Magnetic moments of Y4Mn3Ga16 (P4/mmm)

The starting structure is that of Y4Co3Ga16 (P4/mmm), with Co replaced by Mn.

Method
VASP relaxed the atoms and the lattice in PBE, with PBE PAW potentials (Mn_pv, Ga_d, Y_sv), a 520 eV cutoff, Gaussian smearing of 0.1 eV and 4×4×3 k-points along the computed cell's own vectors. The spins are collinear and spin–orbit coupling is left out, so no moment has an orbital part. An atom's moment is the part within a sphere round it, so the atoms' moments needn't add up to the cell's. In a test, such moments on V to Ni lay typically 0.2 to 0.4 μB from measured ordered moments. In a test, a search of spin orders like the one below ended with antiparallel spins for three in four known antiferromagnets, and with parallel ones for seven in eight ferromagnets.

Computing times, on virtual CPUs of a shared server
Method | k-points | Work | Runs | Total CPU time
PBE (VASP) | 4×4×3 | 1 cell of 23 atoms, relaxed | 5 | 7.9 h
A total includes any relaxation, mostly from another method's geometry, and further runs for band edges, spin states, other properties or references, whose cells and meshes can differ.

The PBE formation energy is against the pure elements, each relaxed by the same method, and has no fitted corrections. In a test on known compounds, such values lay typically 0.05 eV per atom from measured enthalpies, and over 0.18 in one case of ten. It doesn't show whether the crystal is stable against other compounds.

Structure
The crystal is tetragonal (P4/mmm). Its 23-atom cell in POSCAR format:
Y4Mn3Ga16
1.0
6.0736 0 0
0 6.0736 0
0 0 11.3593
Mn Ga Y
3 16 4
Direct
0.5 0 0.5
0 0.5 0.5
0 0 0
0.2491 0.2491 0.6201
0.7509 0.7509 0.6201
0.7509 0.2491 0.6201
0.2491 0.7509 0.6201
0.7509 0.7509 0.3799
0.2491 0.2491 0.3799
0.2491 0.7509 0.3799
0.7509 0.2491 0.3799
0.2835 0.2835 0
0.7165 0.7165 0
0.7165 0.2835 0
0.2835 0.7165 0
0.5 0.5 0.8069
0.5 0.5 0.1931
0 0 0.783
0 0 0.217
0.5 0 0.81
0 0.5 0.81
0.5 0 0.19
0 0.5 0.19

Spin moments in μB, in the same order of atoms:
PBE: 2.23 2.23 2.06 −0.03 −0.03 −0.03 −0.03 −0.03 −0.03 −0.03 −0.03 −0.03 −0.03 −0.03 −0.03 −0.02 −0.02 −0.03 −0.03 −0.06 −0.06 −0.06 −0.06

Results
Property | Method and value
Net spin moment of the 23-atom cell | PBE gives 5.80 μB
Formation energy | PBE gives −0.417 eV/atom
Volume | PBE gives 18.22 Å³ per atom

In PBE the state given has parallel spins, and no gap or one of under 0.1 eV. Its spins started with sizes of 4 μB on Mn. The crystal was first relaxed from a start with parallel spins, and two other patterns of signs were then tried at that geometry. The first state is the one given. The nearest other had antiparallel spins that don't cancel, with a net moment of 2.12 μB for this cell, and lay within 1 meV per atom of Mn of it, above or below. So small a difference leaves the true order open. The relaxation kept the symmetry of the atoms and their starting spins. Any distortions of under 0.02 Å were then averaged out.